Monoclinic Sn3Ag4In5 from first principles

This crystal was derived from Au3Ag4In5 (Cm; itself made from AgIn2 by substitution) by replacing Au by Sn.

How was it computed?
We optimised the atoms and lattice with plane-wave r2SCAN in VASP, keeping the symmetry. For comparison we relaxed it with PBEsol (VASP) and the machine-learned potential PET-MAD-S 1.6.

Computing times, on virtual CPUs of a shared server
Method | k-points | One run
r2SCAN (VASP) | 7×7×4 | not given
r2SCAN (GPAW) | 7×7×4 | 9.4 min on 8 CPUs
PBEsol (VASP) | 7×7×4 | not given
SCAN (VASP) | 7×7×4 | not given
PET-MAD-S 1.6 | n/a | under 1 s on 1 CPU
One run is the wall time to compute the 12-atom cell from scratch, at fixed geometry with those k-points, plus any analysis of its bands, orbitals and charges, which differs between methods.

An atom moved by 0.8 Å as the cell relaxed, so its bonds may not be those that it was built with. The cell's proportions changed by 42% as it relaxed. The density of states is a broadened average over interpolated bands, and can be 20% or more from the value at the Fermi level itself.

Where are the atoms?
The crystal is monoclinic (Cm). Its primitive cell in POSCAR format:
Sn3Ag4In5
1.0
-0.8538 4.8612 2.8523
-0.8538 4.8612 -2.8523
-9.5752 -1.6687 0
Ag In Sn
4 5 3
Direct
0.7502 0.2505 0.9992
0.2505 0.7502 0.9992
0.2501 0.7501 0.5017
0.7501 0.2501 0.5017
0.594 0.594 0.2511
0.4036 0.4036 0.7495
0.749 0.749 0.5907
0.0971 0.0971 0.7491
0.2508 0.2508 0.409
0.2508 0.2508 0.0947
0.7493 0.7493 0.9024
0.9043 0.9043 0.2516

What does the calculation predict?
Property | r2SCAN | PBEsol | PET-MAD-S 1.6
Formation energy (eV/atom) | 0.025 | −0.046 | 0.011
Volume per atom (Å³) | 22.80 | 22.11 | 22.88
Bulk modulus (GPa) | n/a | n/a | 57
Density of states within 0.4 eV of E_F (states/eV per atom) | 0.37 | 0.38 | n/a

It has no band gap in r2SCAN.

What is known of its stability?
At 0 K, PET-MAD-S 1.6 finds no imaginary vibration in a supercell of 48 atoms. In r2SCAN it is unstable against its elements.